Relaxed structures: ZrPtS4

Biaxial strain was applied to ZrPtS4 in the (100) plane. Positive strain is tensile. Indices refer to the conventional cell of the ordered crystal (C2/m). The atoms and the rest of the lattice relaxed, so that the only stress is the imposed one.

ZrPtS4 (C2/m), unstable to distortion according to a learned potential, relaxed in PBE+D3(BJ) (VASP):
{"group": "C2/m", "cell": {"a": 12.569, "b": 3.589, "c": 5.853, "beta": 114.16}, "sites": [["Pt", "2a", 0, 0, 0], ["S", "4i", 0.1241, 0.5, 0.9736], ["S", "4i", 0.1304, 0, 0.4432], ["Zr", "2d", 0, 0.5, 0.5]]}

ZrPtS4 (C2/m), unstable to distortion according to a learned potential, relaxed in optB88-vdW (CP2K):
{"group": "C2/m", "cell": {"a": 12.821, "b": 3.62, "c": 5.95, "beta": 114.22}, "sites": [["Pt", "2a", 0, 0, 0], ["S", "4i", 0.1222, 0.5, 0.9686], ["S", "4i", 0.1275, 0, 0.4418], ["Zr", "2d", 0, 0.5, 0.5]]}

ZrPtS4 (C2/m), -1.5% biaxial strain in the (100) plane, relaxed in PBE+D3(BJ) (VASP):
{"group": "C2/m", "cell": {"a": 12.627, "b": 3.535, "c": 5.765, "beta": 113.29}, "sites": [["Pt", "2a", 0, 0, 0], ["S", "4i", 0.1252, 0.5, 0.973], ["S", "4i", 0.1314, 0, 0.4434], ["Zr", "2d", 0, 0.5, 0.5]]}

ZrPtS4 (C2/m), -1.5% biaxial strain in the (100) plane, relaxed in optB88-vdW (CP2K):
{"group": "C2/m", "cell": {"a": 12.887, "b": 3.566, "c": 5.862, "beta": 113.24}, "sites": [["Pt", "2a", 0, 0, 0], ["S", "4i", 0.123, 0.5, 0.9674], ["S", "4i", 0.1283, 0, 0.4414], ["Zr", "2d", 0, 0.5, 0.5]]}

ZrPtS4 (C2/m), -0.75% biaxial strain in the (100) plane, relaxed in PBE+D3(BJ) (VASP):
{"group": "C2/m", "cell": {"a": 12.599, "b": 3.562, "c": 5.809, "beta": 113.73}, "sites": [["Pt", "2a", 0, 0, 0], ["S", "4i", 0.1247, 0.5, 0.9733], ["S", "4i", 0.1309, 0, 0.4433], ["Zr", "2d", 0, 0.5, 0.5]]}

ZrPtS4 (C2/m), -0.75% biaxial strain in the (100) plane, relaxed in optB88-vdW (CP2K):
{"group": "C2/m", "cell": {"a": 12.852, "b": 3.593, "c": 5.906, "beta": 113.73}, "sites": [["Pt", "2a", 0, 0, 0], ["S", "4i", 0.1226, 0.5, 0.968], ["S", "4i", 0.1279, 0, 0.4416], ["Zr", "2d", 0, 0.5, 0.5]]}

ZrPtS4 (C2/m), +0.75% biaxial strain in the (100) plane, relaxed in PBE+D3(BJ) (VASP):
{"group": "C2/m", "cell": {"a": 12.538, "b": 3.616, "c": 5.897, "beta": 114.58}, "sites": [["Pt", "2a", 0, 0, 0], ["S", "4i", 0.1236, 0.5, 0.9738], ["S", "4i", 0.1299, 0, 0.4429], ["Zr", "2d", 0, 0.5, 0.5]]}

ZrPtS4 (C2/m), +0.75% biaxial strain in the (100) plane, relaxed in optB88-vdW (CP2K):
{"group": "C2/m", "cell": {"a": 12.787, "b": 3.647, "c": 5.996, "beta": 114.71}, "sites": [["Pt", "2a", 0, 0, 0], ["S", "4i", 0.1218, 0.5, 0.969], ["S", "4i", 0.1271, 0, 0.4419], ["Zr", "2d", 0, 0.5, 0.5]]}

ZrPtS4 (C2/m), +1.5% biaxial strain in the (100) plane, relaxed in PBE+D3(BJ) (VASP):
{"group": "C2/m", "cell": {"a": 12.494, "b": 3.643, "c": 5.939, "beta": 114.9}, "sites": [["Pt", "2a", 0, 0, 0], ["S", "4i", 0.1232, 0.5, 0.9735], ["S", "4i", 0.1294, 0, 0.4422], ["Zr", "2d", 0, 0.5, 0.5]]}

ZrPtS4 (C2/m), +1.5% biaxial strain in the (100) plane, relaxed in optB88-vdW (CP2K):
{"group": "C2/m", "cell": {"a": 12.745, "b": 3.674, "c": 6.038, "beta": 115.11}, "sites": [["Pt", "2a", 0, 0, 0], ["S", "4i", 0.1214, 0.5, 0.9692], ["S", "4i", 0.1267, 0, 0.4416], ["Zr", "2d", 0, 0.5, 0.5]]}

ZrPtS4 (C2/m), +1.5% biaxial strain in the (100) plane, other dimensions held, relaxed in PBE+D3(BJ) (VASP):
{"group": "C2/m", "cell": {"a": 12.6, "b": 3.643, "c": 5.941, "beta": 114.48}, "sites": [["Pt", "2a", 0, 0, 0], ["S", "4i", 0.1217, 0.5, 0.9714], ["S", "4i", 0.1282, 0, 0.44], ["Zr", "2d", 0, 0.5, 0.5]]}

ZrPtS4 (C2/m), +1.5% biaxial strain in the (100) plane, other dimensions held, relaxed in optB88-vdW (CP2K):
{"group": "C2/m", "cell": {"a": 12.858, "b": 3.674, "c": 6.04, "beta": 114.59}, "sites": [["Pt", "2a", 0, 0, 0], ["S", "4i", 0.1199, 0.5, 0.9667], ["S", "4i", 0.1254, 0, 0.4389], ["Zr", "2d", 0, 0.5, 0.5]]}
